Relaxed structures: Pu4As3P

In Pu4As3P, one P atom in 4 was replaced by Zn or Sb. All runs used one cell of 32 atoms, in which the atoms and the lattice relaxed.

Pu4As3P (Pm-3m), spin-polarized, relaxed in optPBE-vdW (VASP):
{"group": "Pm-3m", "cell": {"a": 5.842}, "sites": [["As", "3d", 0, 0, 0.5], ["P", "1b", 0.5, 0.5, 0.5], ["Pu", "1a", 0, 0, 0], ["Pu", "3c", 0, 0.5, 0.5]]}

Zn substituting for P in Pu4As3P (Pm-3m), 1 in 4, spin-polarized, relaxed in PBEsol (our DFT code):
{"group": "Im-3m", "cell": {"a": 11.49}, "sites": [["As", "24h", 0, 0.2493, 0.2493], ["P", "6b", 0, 0, 0.5], ["Pu", "8c", 0.25, 0.25, 0.25], ["Pu", "12d", 0, 0.25, 0.5], ["Pu", "12e", 0, 0, 0.2619], ["Zn", "2a", 0, 0, 0]]}

Zn substituting for P in Pu4As3P (Pm-3m), 1 in 4, spin-polarized, relaxed in optPBE-vdW (VASP):
{"group": "Im-3m", "cell": {"a": 11.742}, "sites": [["As", "24h", 0, 0.2492, 0.2492], ["P", "6b", 0, 0, 0.5], ["Pu", "8c", 0.25, 0.25, 0.25], ["Pu", "12d", 0, 0.25, 0.5], ["Pu", "12e", 0, 0, 0.2626], ["Zn", "2a", 0, 0, 0]]}

Zn substituting for P in Pu4As3P (Pm-3m), 1 in 4, spin-polarized, relaxed in rVV10 (our DFT code):
{"group": "Im-3m", "cell": {"a": 11.818}, "sites": [["As", "24h", 0, 0.2491, 0.2491], ["P", "6b", 0, 0, 0.5], ["Pu", "8c", 0.25, 0.25, 0.25], ["Pu", "12d", 0, 0.25, 0.5], ["Pu", "12e", 0, 0, 0.2626], ["Zn", "2a", 0, 0, 0]]}

Sb substituting for P in Pu4As3P (Pm-3m), 1 in 4, spin-polarized, relaxed in PBEsol (our DFT code):
{"group": "Im-3m", "cell": {"a": 11.505}, "sites": [["As", "24h", 0, 0.25, 0.25], ["P", "6b", 0, 0, 0.5], ["Pu", "8c", 0.25, 0.25, 0.25], ["Pu", "12d", 0, 0.25, 0.5], ["Pu", "12e", 0, 0, 0.2615], ["Sb", "2a", 0, 0, 0]]}

Sb substituting for P in Pu4As3P (Pm-3m), 1 in 4, spin-polarized, relaxed in optPBE-vdW (VASP):
{"group": "Im-3m", "cell": {"a": 11.755}, "sites": [["As", "24h", 0, 0.2502, 0.2502], ["P", "6b", 0, 0, 0.5], ["Pu", "8c", 0.25, 0.25, 0.25], ["Pu", "12d", 0, 0.25, 0.5], ["Pu", "12e", 0, 0, 0.2614], ["Sb", "2a", 0, 0, 0]]}

Sb substituting for P in Pu4As3P (Pm-3m), 1 in 4, spin-polarized, relaxed in r2SCAN (our DFT code):
{"group": "Im-3m", "cell": {"a": 11.811}, "sites": [["As", "24h", 0, 0.2505, 0.2505], ["P", "6b", 0, 0, 0.5], ["Pu", "8c", 0.25, 0.25, 0.25], ["Pu", "12d", 0, 0.25, 0.5], ["Pu", "12e", 0, 0, 0.2602], ["Sb", "2a", 0, 0, 0]]}
